Crystal record: SrNi2Cr2O8 (P1)

The starting structure is that of BaNi2V2O8 (R-3), with V replaced by Cr, and Ba replaced by Sr.

Method
VASP relaxed the atoms and the lattice in PBE+U, with PBE PAW potentials (O, Cr_pv, Ni_pv, Sr_sv), a 520 eV cutoff, Gaussian smearing of 0.05 eV, U = 3.7 eV on Cr d, U = 6.2 eV on Ni d and 6×6×6 k-points along the computed cell's own vectors. r2SCAN was run once at that geometry, with no U, from the same starting spins. Its potential for Cr has the 3p shell in the core. The spins are collinear and spin–orbit coupling is left out, so no moment has an orbital part. An atom's moment is the part within a sphere round it, so the atoms' moments needn't add up to the cell's. In a test, such moments on V to Ni lay typically 0.2 to 0.4 μB from measured ordered moments. In a test, a search of spin orders like the one below ended with antiparallel spins for three in four known antiferromagnets, and with parallel ones for seven in eight ferromagnets.

Computing times, on virtual CPUs of a shared Intel Xeon server
Method | k-points | Work | Runs | Total CPU time
PBE+U (VASP) | 6×6×6 | 1 cell of 13 atoms, relaxed | 31 | 37 h
r2SCAN (VASP) | 6×6×6 | 1 cell of 13 atoms, fixed geometry | 1 | 2.7 h
A total includes any relaxation, mostly from another method's geometry, and further runs for band edges, spin states, other properties or references, whose cells and meshes can differ.

The PBE+U formation energy is against the pure elements, each relaxed by the same method but with no U on Cr or Ni. It includes the fitted corrections of Wang et al. (2021) that the Materials Project uses: −0.687 eV for each O, −1.999 eV for each Cr and −2.541 eV for each Ni. In a test on known compounds, such values lay typically 0.05 eV per atom from measured enthalpies, and over 0.18 in one case of ten. It doesn't show whether the crystal is stable against other compounds.

Results
Net spin moment of the 13-atom cell: PBE+U gives 6.00 μB, r2SCAN gives 6.00 μB
Formation energy: PBE+U gives −1.868 eV/atom
Volume: PBE+U gives 12.25 Å³ per atom

In PBE+U the state given has parallel spins, and a gap at the computed k-points. Its spins started with sizes of 4 μB on Cr and 1 μB on Ni. The crystal was first relaxed from a start with parallel spins, and two other patterns of signs were then tried at that geometry. The first state was taken further. The nearest other had antiparallel spins that cancel, and lay 8 meV per atom of Cr or Ni above it. So small a difference leaves the true order open. While the symmetry was kept, the lowest of these states had partly filled d levels and no gap. So it was relaxed again with no symmetry, which lets the d orbitals fill otherwise. That lowered it by 20 meV per atom, and gave the structure and values here. The orders weren't compared again. Any distortions of under 0.02 Å were then averaged out. The crystal started in the space group R-3 and ended in P1. That change may belong to this one state at 0 K, and need not be seen in a sample.

Structure
The crystal is triclinic, P1 (No. 1), with a = 5.035 Å, b = 5.040 Å, c = 7.798 Å, α = 90.1°, β = 108.8°, γ = 119.8°. These and the sites are of the conventional cell, and the computed one has 13 atoms.

Element | Site | Position | Spin moment in PBE+U (μB) | Spin moment in r2SCAN (μB)
O | 1a | 0.7157, 0.3682, 0.0302 | −0.06 | −0.04
O | 1a | 0.3361, 0.6858, 0.9663 | −0.06 | −0.04
O | 1a | 0.9002, 0.1199, 0.3327 | 0.00 | 0.03
O | 1a | 0.5429, 0.4224, 0.3282 | 0.00 | 0.04
O | 1a | 0.2125, 0.7842, 0.3352 | 0.02 | 0.05
O | 1a | 0.0893, 0.8782, 0.6637 | 0.02 | 0.05
O | 1a | 0.4446, 0.5676, 0.6622 | 0.02 | 0.05
O | 1a | 0.7885, 0.2182, 0.6654 | −0.01 | 0.02
Cr | 1a | 0.8399, 0.4201, 0.2594 | 1.21 | 1.22
Cr | 1a | 0.1564, 0.5795, 0.7373 | 1.22 | 1.22
Ni | 1a | 0.6523, 0.8235, 0.4854 | 1.78 | 1.63
Ni | 1a | 0.3358, 0.1669, 0.5108 | 1.78 | 1.62
Sr | 1a | 0.9772, 0.9857, 0.9987 | 0.00 | 0.00